Relaxed structures: Sn7Ge5

In Sn7Ge5, every Sn atom was replaced by Si, Ga or Pb. Each began in the structure of Sn7Ge5, and the atoms and the lattice relaxed within its symmetry.

Sn7Ge5 (Cm), relaxed in r2SCAN (VASP):
{"group": "Cm", "cell": {"a": 6.204, "b": 5.555, "c": 16.984, "beta": 100.02}, "sites": [["Ge", "2a", 0.1278, 0.5, 0.8173], ["Ge", "2a", 0.2835, 0.5, 0.147], ["Ge", "2a", 0.4241, 0, 0.4794], ["Ge", "2a", 0.4655, 0, 0.9526], ["Ge", "2a", 0.4951, 0.5, 0.4791], ["Sn", "2a", 0.0854, 0, 0.8228], ["Sn", "2a", 0.1116, 0, 0.2831], ["Sn", "2a", 0.1451, 0.5, 0.3461], ["Sn", "2a", 0.2747, 0.5, 0.6125], ["Sn", "2a", 0.3141, 0, 0.6754], ["Sn", "2a", 0.3374, 0, 0.1368], ["Sn", "2a", 0.4358, 0.5, 0.9979]]}

Sn7Ge5 (Cm), relaxed in PBEsol (GPAW):
{"group": "Cm", "cell": {"a": 6.234, "b": 5.537, "c": 16.36, "beta": 98.95}, "sites": [["Ge", "2a", 0.0192, 0.5, 0.9592], ["Ge", "2a", 0.0554, 0, 0.4691], ["Ge", "2a", 0.1966, 0, 0.833], ["Ge", "2a", 0.3585, 0, 0.1258], ["Ge", "2a", 0.4847, 0, 0.4899], ["Sn", "2a", 0.0075, 0, 0.9947], ["Sn", "2a", 0.1875, 0.5, 0.3456], ["Sn", "2a", 0.2018, 0, 0.2842], ["Sn", "2a", 0.2332, 0.5, 0.808], ["Sn", "2a", 0.3049, 0.5, 0.1544], ["Sn", "2a", 0.3449, 0, 0.6727], ["Sn", "2a", 0.3559, 0.5, 0.6134]]}

Si7Ge5 (Cm), relaxed in r2SCAN (VASP):
{"group": "Cm", "cell": {"a": 5.556, "b": 4.945, "c": 14.873, "beta": 100.02}, "sites": [["Ge", "2a", 0.129, 0.5, 0.8321], ["Ge", "2a", 0.3115, 0.5, 0.1252], ["Ge", "2a", 0.4184, 0, 0.9893], ["Ge", "2a", 0.4514, 0, 0.4492], ["Ge", "2a", 0.4688, 0.5, 0.5088], ["Si", "2a", 0.0967, 0, 0.3129], ["Si", "2a", 0.1198, 0, 0.7851], ["Si", "2a", 0.1509, 0.5, 0.3025], ["Si", "2a", 0.266, 0.5, 0.6561], ["Si", "2a", 0.2978, 0, 0.1733], ["Si", "2a", 0.321, 0, 0.6458], ["Si", "2a", 0.4686, 0.5, 0.9698]]}

Si7Ge5 (Cm), relaxed in PBEsol (GPAW):
{"group": "Cm", "cell": {"a": 5.602, "b": 4.917, "c": 14.535, "beta": 99.35}, "sites": [["Ge", "2a", 0.0356, 0.5, 0.5481], ["Ge", "2a", 0.0451, 0, 0.4929], ["Ge", "2a", 0.0723, 0.5, 0.0016], ["Ge", "2a", 0.1764, 0, 0.8743], ["Ge", "2a", 0.3983, 0, 0.1689], ["Si", "2a", 0.024, 0, 0.0439], ["Si", "2a", 0.1817, 0.5, 0.3619], ["Si", "2a", 0.2107, 0.5, 0.8261], ["Si", "2a", 0.2353, 0, 0.3379], ["Si", "2a", 0.3454, 0, 0.7036], ["Si", "2a", 0.3748, 0.5, 0.2127], ["Si", "2a", 0.4004, 0.5, 0.678]]}

Ga7Ge5 (Cm), relaxed in PBEsol (GPAW):
{"group": "Cm", "cell": {"a": 5.603, "b": 5.278, "c": 15.021, "beta": 99.59}, "sites": [["Ga", "2a", 0.0401, 0, 0.0203], ["Ga", "2a", 0.207, 0.5, 0.3544], ["Ga", "2a", 0.2078, 0, 0.3538], ["Ga", "2a", 0.2122, 0.5, 0.8543], ["Ga", "2a", 0.3745, 0.5, 0.687], ["Ga", "2a", 0.3749, 0.5, 0.1879], ["Ga", "2a", 0.3757, 0, 0.6882], ["Ge", "2a", 0.0369, 0.5, 0.5201], ["Ge", "2a", 0.0421, 0, 0.5212], ["Ge", "2a", 0.0454, 0.5, 0.0216], ["Ge", "2a", 0.2132, 0, 0.8571], ["Ge", "2a", 0.37, 0, 0.1841]]}
